Hf2Zr2C3As (R-3m)

Hf2Zr2C3As was modelled from Hf2Zr2C3N (R-3m; itself made from Hf4C3N by substitution) by replacing N by As.

Structure relaxed by PBEsol in the program VASP. Relaxed separately: the machine-learned potential PET-MAD-S 1.6.

Computing times, on virtual CPUs of a shared server
Method | k-points | Work | Runs | Total CPU time
PBEsol (VASP) | 13×13×13 | 3 cells of 8 atoms, relaxed | 23 | 98 min
r2SCAN (VASP) | 13×13×13 | 3 cells of 8 atoms, fixed geometry | 11 | 1.8 h
PET-MAD-S 1.6 | n/a | 3 cells of 8 atoms, relaxed, some with phonons and elastic constants | 95 | 0.7 min
This crystal was computed as one of a series. A total includes any relaxation, mostly from another method's geometry, and further runs for band edges, spin states, other properties or references, whose cells and meshes can differ.

The formation energy's elemental references include diamond-cubic C. The density of states is a broadened average over interpolated bands, and can be 20% or more from the value at the Fermi level itself.

The crystal is trigonal (R-3m). Its primitive cell in JSON:
{"lattice_angstrom": [[-3.361, 0.0, 0.0], [1.6805, -2.9107, 0.0], [1.6805, 0.9702, 11.5405]], "species": ["C", "C", "C", "As", "Zr", "Zr", "Hf", "Hf"], "fractional": [[0.4916, 0.2458, 0.7373], [0.0, 0.5, 0.5], [0.5084, 0.7542, 0.2627], [0.0, 0.0, 0.0], [0.7415, 0.8707, 0.6122], [0.2585, 0.1293, 0.3878], [0.7765, 0.3882, 0.1647], [0.2235, 0.6118, 0.8353]]}

At 0 K, PET-MAD-S 1.6 finds no imaginary vibration in a supercell of 32 atoms.

Method | Formation energy (eV/atom) | Volume per atom (Å³) | Bulk modulus (GPa) | Density of states at E_F (states/eV per atom)
PBEsol | −0.997 | 14.11 | n/a | 0.20
PET-MAD-S 1.6 | −1.131 | 14.45 | 185 | n/a

It has no band gap in PBEsol, and the states at the Fermi level are mainly Zr d and Hf d.